Computed properties of La3YBi2Sb2 (Cmmm)

La3YBi2Sb2 was derived from La3YSb4 (Cmmm) by replacing 50% of the Sb by Bi in an ordered pattern.

VASP relaxed the cell in r2SCAN, with PBE PAW potentials (Y_sv, Sb, La, Bi_d), a 450 eV cutoff, Gaussian smearing of 0.1 eV. A copy was also relaxed with PBEsol (VASP) and the machine-learned potential PET-OMat-S.

Computing times, on virtual CPUs of a shared Intel Xeon server
Method | k-points | One run
r2SCAN (VASP) | 5×5×9 | 12 min on 8 CPUs
PBEsol (VASP) | 5×5×9 | 2.2 min on 4 CPUs
MVS (VASP) | 5×5×9 | 9.1 min on 2 CPUs
LAK (VASP) | 5×5×9 | 21 min on 2 CPUs
HSE06 (VASP) | 4×4×8 | 16 min on 16 CPUs
sX-LDA (VASP) | 4×4×8 | 25 min on 16 CPUs
PET-OMat-S | n/a | under 1 s on 1 CPU
One run is the wall time to compute the 8-atom cell from scratch, at fixed geometry with those k-points, plus any analysis of its bands, orbitals and charges, which differs between methods. HSE06 (VASP) takes its exact exchange from every second k-point along each axis. sX-LDA (VASP) takes its exact exchange from every second k-point along each axis.

The density of states is a broadened average over interpolated bands, and can be 20% or more from the value at the Fermi level itself. The k-mesh alone can make changes of about 3% in the density of states, so its trend here is hardly resolved.

Property | Method and value
Formation energy (eV/atom) | r2SCAN gives −1.378, PBEsol gives −1.124, PET-OMat-S gives −1.105
Volume per atom (Å³) | r2SCAN gives 34.75, PBEsol gives 33.15, PET-OMat-S gives 34.75
Bulk modulus (GPa) | PET-OMat-S gives 50
Density of states within 0.4 eV of E_F (states/eV per atom) | r2SCAN gives 0.12, PBEsol gives 0.20

It has no band gap in r2SCAN. It has none in HSE06 or sX-LDA either. r2SCAN in the program GPAW has no result, as it didn't converge within the allowed steps.

At 0 K, PET-OMat-S finds no imaginary vibration in a supercell of 64 atoms. Its r2SCAN energy of mixing from La3YSb4 and La3YBi4 in the Cmmm structure is +5 meV/atom.

{"space_group": "Cmmm (No. 65)", "abc_angstrom": [9.232, 13.039, 4.619], "angles": [90, 90, 90], "sites": [["Y", "2b", 0, 0.5, 0], ["Sb", "4h", 0.2585, 0, 0.5], ["Bi", "4i", 0, 0.2542, 0], ["La", "2a", 0, 0, 0], ["La", "4f", 0.25, 0.25, 0.5]]}